Relaxed structures: RbCu4S3

In RbCu4S3, every Rb atom was replaced by Na, K, Cs or Tl. Each began in the structure of RbCu4S3, and the atoms and the lattice relaxed within its symmetry.

RbCu4S3 (P4/mmm), relaxed in r2SCAN (VASP):
{"group": "P4/mmm", "cell": {"a": 3.895, "c": 9.465}, "sites": [["Cu", "4i", 0, 0.5, 0.1543], ["Rb", "1b", 0, 0, 0.5], ["S", "1a", 0, 0, 0], ["S", "2h", 0.5, 0.5, 0.2828]]}

RbCu4S3 (P4/mmm), relaxed in PBE (SIESTA):
{"group": "P4/mmm", "cell": {"a": 3.955, "c": 9.408}, "sites": [["Cu", "4i", 0, 0.5, 0.1545], ["Rb", "1b", 0, 0, 0.5], ["S", "1a", 0, 0, 0], ["S", "2h", 0.5, 0.5, 0.2862]]}

NaCu4S3 (P4/mmm), unstable to distortion according to a learned potential, relaxed in r2SCAN (VASP):
{"group": "P4/mmm", "cell": {"a": 3.778, "c": 9.086}, "sites": [["Cu", "4i", 0, 0.5, 0.1682], ["Na", "1b", 0, 0, 0.5], ["S", "1a", 0, 0, 0], ["S", "2h", 0.5, 0.5, 0.3116]]}

NaCu4S3 (P4/mmm), unstable to distortion according to a learned potential, relaxed in PBEsol (VASP):
{"group": "P4/mmm", "cell": {"a": 3.757, "c": 8.933}, "sites": [["Cu", "4i", 0, 0.5, 0.1682], ["Na", "1b", 0, 0, 0.5], ["S", "1a", 0, 0, 0], ["S", "2h", 0.5, 0.5, 0.3135]]}

NaCu4S3 (P4/mmm), unstable to distortion according to a learned potential, relaxed in PBE (SIESTA):
{"group": "P4/mmm", "cell": {"a": 3.836, "c": 9.022}, "sites": [["Cu", "4i", 0, 0.5, 0.1694], ["Na", "1b", 0, 0, 0.5], ["S", "1a", 0, 0, 0], ["S", "2h", 0.5, 0.5, 0.3162]]}

KCu4S3 (P4/mmm), relaxed in r2SCAN (VASP):
{"group": "P4/mmm", "cell": {"a": 3.852, "c": 9.307}, "sites": [["Cu", "4i", 0, 0.5, 0.1603], ["K", "1b", 0, 0, 0.5], ["S", "1a", 0, 0, 0], ["S", "2h", 0.5, 0.5, 0.2941]]}

KCu4S3 (P4/mmm), relaxed in PBE (SIESTA):
{"group": "P4/mmm", "cell": {"a": 3.91, "c": 9.269}, "sites": [["Cu", "4i", 0, 0.5, 0.16], ["K", "1b", 0, 0, 0.5], ["S", "1a", 0, 0, 0], ["S", "2h", 0.5, 0.5, 0.2971]]}

CsCu4S3 (P4/mmm), relaxed in PBE (SIESTA):
{"group": "P4/mmm", "cell": {"a": 3.992, "c": 9.626}, "sites": [["Cs", "1b", 0, 0, 0.5], ["Cu", "4i", 0, 0.5, 0.1492], ["S", "1a", 0, 0, 0], ["S", "2h", 0.5, 0.5, 0.2747]]}

TlCu4S3 (P4/mmm), relaxed in PBE (SIESTA):
{"group": "P4/mmm", "cell": {"a": 3.895, "c": 9.463}, "sites": [["Cu", "4i", 0, 0.5, 0.1581], ["S", "1a", 0, 0, 0], ["S", "2h", 0.5, 0.5, 0.2931], ["Tl", "1b", 0, 0, 0.5]]}

CsCu4S3 (P4/mmm), held on the lattice of RbCu4S3, relaxed in r2SCAN (VASP):
{"group": "P4/mmm", "cell": {"a": 3.892, "c": 9.48}, "sites": [["Cs", "1b", 0, 0, 0.5], ["Cu", "4i", 0, 0.5, 0.1502], ["S", "1a", 0, 0, 0], ["S", "2h", 0.5, 0.5, 0.2757]]}

CsCu4S3 (P4/mmm), held on the lattice of RbCu4S3, relaxed in PBEsol (VASP):
{"group": "P4/mmm", "cell": {"a": 3.848, "c": 9.357}, "sites": [["Cs", "1b", 0, 0, 0.5], ["Cu", "4i", 0, 0.5, 0.1511], ["S", "1a", 0, 0, 0], ["S", "2h", 0.5, 0.5, 0.2797]]}

CsCu4S3 (P4/mmm), held on the lattice of RbCu4S3, relaxed in PBE (SIESTA):
{"group": "P4/mmm", "cell": {"a": 3.952, "c": 9.428}, "sites": [["Cs", "1b", 0, 0, 0.5], ["Cu", "4i", 0, 0.5, 0.1509], ["S", "1a", 0, 0, 0], ["S", "2h", 0.5, 0.5, 0.2799]]}
